Relaxed structures: CuAg3Cd2Ge2S2Te6

Hydrostatic pressure was applied to CuAg3Cd2Ge2S2Te6. The atoms and the lattice relaxed at each pressure.

CuAg3Cd2Ge2S2Te6 (P1), at 2 GPa, relaxed in HSE06 (VASP):
16
Lattice="0.1037 -4.3606 6.0235 0.1212 4.3206 5.9935 -8.5178 -0.0175 -0.0088" pbc="T T T"
Te -3.928 -0.015 1.25
S -0.074 -0.155 1.42
Cd -6.344 0.002 2.749
Ge -1.855 -0.058 2.804
Te -6.358 -2.285 4.376
Te -2.062 -2.066 4.379
Te -1.9 1.991 4.392
Te -6.395 2.311 4.373
Ag -4.181 1.883 5.917
Ag -4.241 -1.949 6.041
Cu 0.099 2.371 5.998
Ag 0.023 -2.422 6.123
Te -8.102 0.069 7.19
S -4.232 -0.007 7.572
Cd -1.938 -0.065 8.805
Ge -6.08 -0.001 8.83

CuAg3Cd2Ge2S2Te6 (P1), at 2 GPa, relaxed in PBEsol (GPAW):
16
Lattice="0.0963 -4.3231 5.8714 0.1134 4.2815 5.8409 -8.4556 -0.0172 0.001" pbc="T T T"
Te -3.839 -0.025 1.15
S -8.422 -0.154 1.333
Cd -6.2 0.009 2.649
Ge -1.767 -0.043 2.739
Te -6.44 -2.229 4.288
Te -2.194 -2.053 4.298
Te -1.903 2.005 4.344
Te -6.354 2.253 4.301
Ag -4.182 1.835 5.797
Cu 0.091 2.352 5.85
Ag -4.384 -1.961 5.932
Ag -0.139 -2.38 5.969
Te -8.023 0.067 6.963
S -4.108 -0.03 7.37
Cd -1.84 -0.062 8.597
Ge -5.992 -0.004 8.621

CuAg3Cd2Ge2S2Te6 (P1), at 2 GPa, relaxed in r2SCAN (VASP):
16
Lattice="0.0938 -4.3692 5.9706 0.115 4.3171 5.9321 -8.5316 -0.0211 0.003" pbc="T T T"
Te -3.891 -0.027 1.199
S -0.021 -0.172 1.372
Cd -6.293 0.003 2.704
Ge -1.81 -0.055 2.771
Te -6.41 2.298 4.349
Te -6.452 -2.273 4.352
Te -2.155 -2.054 4.36
Te -1.906 1.999 4.379
Ag -4.207 1.836 5.873
Cu 0.097 2.363 5.928
Ag -4.366 -1.97 6.021
Ag -0.084 -2.425 6.084
Te -8.107 0.066 7.103
S -4.202 -0.026 7.519
Cd -1.893 -0.063 8.742
Ge -6.074 -0.004 8.758

CuAg3Cd2Ge2S2Te6 (P1), at 4 GPa, relaxed in HSE06 (VASP):
16
Lattice="0.1031 -4.3248 5.9293 0.1192 4.2742 5.8904 -8.4234 -0.0155 -0.0087" pbc="T T T"
Te -3.819 -0.025 1.17
S -0.014 -0.155 1.406
Cd -6.179 0.008 2.68
Ge -1.793 -0.061 2.762
Te -6.387 -2.244 4.307
Te -2.14 -2.046 4.317
Te -1.889 1.973 4.33
Te -6.332 2.288 4.293
Ag -4.163 1.811 5.818
Cu 0.086 2.357 5.898
Ag -4.326 -1.934 5.978
Ag -0.104 -2.409 6.05
Te -7.956 0.063 7.027
S -4.12 -0.017 7.476
Cd -1.819 -0.069 8.663
Ge -5.975 0.006 8.692

CuAg3Cd2Ge2S2Te6 (P1), at 4 GPa, relaxed in PBEsol (GPAW) (doubtful: this method may have relaxed the cell to another structure than the given one):
16
Lattice="0.21 -4.3238 5.589 -0.0261 4.2194 5.5184 -8.4123 0.2316 0.0202" pbc="T T T"
Te -3.701 -0.262 1.018
S -8.249 0.034 1.395
Cd -5.948 0.484 2.537
Ge -1.69 0.097 2.631
Te -2.04 2.229 4.029
Te -6.278 -1.834 4.093
Te -6.567 2.656 4.152
Te -2.258 -1.811 4.289
Ag -4.394 1.526 5.111
Ag -0.086 -2.687 5.484
Cu -0.189 2.177 5.698
Ag -4.475 -2.234 6.012
Te -7.95 0.138 6.523
S -4.036 -0.011 6.955
Ge -5.916 0.326 8.148
Cd -1.753 0.296 8.135

CuAg3Cd2Ge2S2Te6 (P1), at 4 GPa, relaxed in r2SCAN (VASP):
16
Lattice="0.1146 -4.344 5.8732 0.0872 4.2583 5.8101 -8.4293 0.0271 0.0064" pbc="T T T"
Te -3.745 -0.141 1.106
S -8.366 -0.136 1.367
Cd -6.089 0.13 2.609
Ge -1.723 -0.025 2.73
Te -6.418 -2.13 4.254
Te -2.247 -1.953 4.347
Te -1.9 2.037 4.271
Te -6.366 2.363 4.27
Ag -4.196 1.635 5.666
Cu 0.06 2.315 5.839
Ag -0.152 -2.464 5.943
Ag -4.481 -2.11 6.082
Te -7.998 0.079 6.944
S -4.116 -0.076 7.402
Cd -1.813 0.034 8.615
Ge -5.989 0.071 8.599

CuAg3Cd2Ge2S2Te6 (P1), at 8 GPa, relaxed in HSE06 (VASP) (doubtful: two programs disagree under PBEsol):
16
Lattice="0.0459 -4.4246 5.3657 -0.0085 4.3217 5.2786 -8.157 0.0348 0.1043" pbc="T T T"
Te -3.529 -0.336 0.799
S -7.963 -0.079 1.319
Ge -1.596 -0.248 2.504
Cd -5.649 -0.201 2.583
Te -6.395 2.438 3.515
Te -2.058 2.016 3.6
Te -2.365 -2.052 4.147
Te -6.455 -2.254 4.205
Ag -4.38 1.532 4.946
Cu -0.15 2.552 5.108
Te -7.601 0.326 6.132
Ag -4.667 -2.356 6.219
Ag -0.617 -2.179 6.214
S -3.86 -0.047 6.688
Cd -1.527 0.202 7.854
Ge -5.693 0.257 7.874

CuAg3Cd2Ge2S2Te6 (P1), at 8 GPa, relaxed in PBEsol (GPAW) (doubtful: two programs disagree under PBEsol):
16
Lattice="-0.2059 -4.4907 5.0743 -0.1086 4.416 5.0218 -7.8033 -0.0968 0.3668" pbc="T T T"
S -7.531 -0.136 1.369
Ge -1.474 -0.487 2.369
Cd -5.246 -0.403 2.735
Te -2.212 1.849 3.256
Te -6.263 2.366 3.328
Te -2.642 -2.116 4.046
Te -6.516 -2.284 4.291
Cu -0.356 2.791 4.641
Ag -4.376 1.405 4.899
Te -3.561 3.94 5.646
Ag -0.825 -2.08 6.021
Te -7.634 0.407 6
Ag -4.61 -2.462 6.203
S -3.81 -0.112 6.605
Ge -5.696 0.284 7.751
Cd -1.46 0.175 7.9

CuAg3Cd2Ge2S2Te6 (P1), at 8 GPa, relaxed in r2SCAN (VASP) (doubtful: two programs disagree under PBEsol):
16
Lattice="0.0234 -4.4679 5.3297 -0.0638 4.3399 5.2238 -8.129 0.0661 0.1631" pbc="T T T"
Te -3.58 -0.389 0.806
S -7.949 -0.057 1.353
Ge -1.616 -0.282 2.496
Cd -5.643 -0.188 2.653
Te -6.427 2.513 3.461
Te -2.091 2.022 3.556
Te -2.394 -2.085 4.167
Te -6.478 -2.24 4.268
Ag -4.443 1.48 4.86
Cu -0.161 2.582 5.022
Te -7.632 0.396 6.115
Ag -0.637 -2.179 6.235
Ag -4.647 -2.404 6.252
S -3.875 -0.047 6.634
Cd -1.544 0.203 7.825
Ge -5.698 0.323 7.853
